Crystal record: Zr6RuCd2 (P-62m)

This crystal was built from Zr6RuGa2 (P-62m) by replacing Ga by Cd.

Our DFT code relaxed the cell in r2SCAN, with our DFT code's soft PAW datasets, plane waves to 500 eV, Gaussian smearing of 0.1 eV. A copy was also relaxed with the hybrid HSE06 (our DFT code), PBEsol (our DFT code) and the machine-learned potential SevenNet-l3i5.

Computing times, on virtual CPUs of a shared AMD EPYC server
Method | k-points | One run
r2SCAN (our DFT code) | 5×5×10 | 71 s on 1 CPU
PBEsol (our DFT code) | 5×5×10 | 44 s on 1 CPU
SCAN (VASP) | 5×5×10 | not given
OFR2 (VASP) | 5×5×10 | not given
HSE06 (our DFT code) | 5×5×10 | 55 s on 8 CPUs
SevenNet-l3i5 | n/a | under 1 s on 1 CPU
One run is the wall time to compute the 9-atom cell from scratch, at fixed geometry with those k-points, plus any analysis of its bands, orbitals and charges, which differs between methods.

HSE06 tends to make a metal's bands too wide and its moments too large, so a GGA is often nearer to measurement. The density of states is a broadened average over interpolated bands, and can be 20% or more from the value at the Fermi level itself.

Property | r2SCAN | HSE06 | PBEsol | SevenNet-l3i5
Formation energy (eV/atom) | −0.184 | −0.181 | −0.173 | −0.186
Volume per atom (Å³) | 21.67 | 21.71 | 20.85 | 21.92
Bulk modulus (GPa) | 99 | 97 | 103 | 78
Density of states at E_F (states/eV per atom) | 1.10 | 0.71 | 1.11 | n/a
Shear modulus (GPa) | 33 | 36 | 33 | 10
Debye temperature from elasticity (K) | 253 | 264 | 252 | 143
Highest phonon at Γ (cm⁻¹) | n/a | 202 | 195 | 158

It has no band gap in r2SCAN, and the states at the Fermi level are mainly Zr d. It has none in HSE06 either.

At 0 K, PBEsol finds no imaginary vibration at the zone centre, though SevenNet-l3i5 finds it unstable, with imaginary vibration in a supercell of 36 atoms (down to 53i cm⁻¹).

The crystal is hexagonal, P-62m (No. 189), with a = 8.243 Å, c = 3.315 Å. Its sites are Cd 2d (1/3, 2/3, 1/2); Zr 3f (0, 0.3862, 0), 3g (0, 0.7483, 1/2); Ru 1a (0, 0, 0).